Tetragonal Ti6Ru4CuRh from first principles

This crystal was modelled from Ti3Ru2Cu (P4/mmm) by replacing 50% of the Cu by Rh in an ordered pattern.

VASP relaxed the cell in r2SCAN, with PBE PAW potentials (Ti_sv, Cu, Ru_pv, Rh_pv), a 500 eV cutoff, Gaussian smearing of 0.1 eV. That geometry also served for optB88-vdW (VASP). A copy was also relaxed with PBEsol (Quantum ESPRESSO) and the machine-learned potential SevenNet-0.

Computing times, on virtual CPUs of a shared Intel Xeon server
Method | k-points | One run
r2SCAN (VASP) | 8×8×8 | not given
r2SCAN (GPAW) | 8×8×8 | 36 min on 8 CPUs
PBEsol (Quantum ESPRESSO) | 8×8×8 | not given
optB88-vdW (VASP) | 8×8×8 | not given
SevenNet-0 | n/a | under 1 s on 1 CPU
PBEsol+DMFT (w2dynamics) | 8×8×8 | not given
One run is the wall time to compute the 12-atom cell from scratch, at fixed geometry with those k-points, plus any analysis of its bands, orbitals and charges, which differs between methods. DMFT's k-points and times are for primitive cells, which can have fewer atoms, and one run covers its bands and all the iterations of its loop.

The density of states is a broadened average over interpolated bands, and can be 20% or more from the value at the Fermi level itself.

The crystal is tetragonal (I4/mmm). Its primitive cell in POSCAR format:
Ti6Ru4CuRh
1.0
0 -3.082 3.082
0 3.082 3.082
-9.1585 0 -3.082
Ti Rh Cu Ru
6 1 1 4
Direct
0 0 0
0.5 0.5 0
0.834 0.834 0.6679
0.334 0.334 0.6679
0.666 0.666 0.3321
0.166 0.166 0.3321
0.75 0.25 0.5
0.25 0.75 0.5
0.9162 0.4162 0.8325
0.4154 0.9154 0.8308
0.5838 0.0838 0.1675
0.0846 0.5846 0.1692

Method | Formation energy (eV/atom) | Volume per atom (Å³) | Bulk modulus (GPa) | Density of states within 0.4 eV of E_F (states/eV per atom)
r2SCAN | −0.709 | 14.50 | n/a | 0.53
PBEsol | −0.640 | 14.15 | n/a | 0.59
SevenNet-0 | −0.674 | 14.74 | 178 | n/a
optB88-vdW | n/a | n/a | n/a | 0.64

It has no band gap in r2SCAN. Dynamical mean-field theory (PBEsol+DMFT in w2dynamics; U = 4.5 eV and J = 0.67 eV on Rh d; U = 4.7 eV and J = 0.62 eV on Ru d; U = 3.7 eV and J = 0.57 eV on Ti d) describes the paramagnet at 600 K. Such results depend on U and J. The paramagnet is a Fermi liquid. It has a mass enhancement of 1.1 and no large unscreened d moment.

At 0 K, SevenNet-0 finds no imaginary vibration in a supercell of 48 atoms. Its r2SCAN energy of mixing from Ti3Ru2Cu and Ti3Ru2Rh in the P4/mmm structure is −7 meV/atom.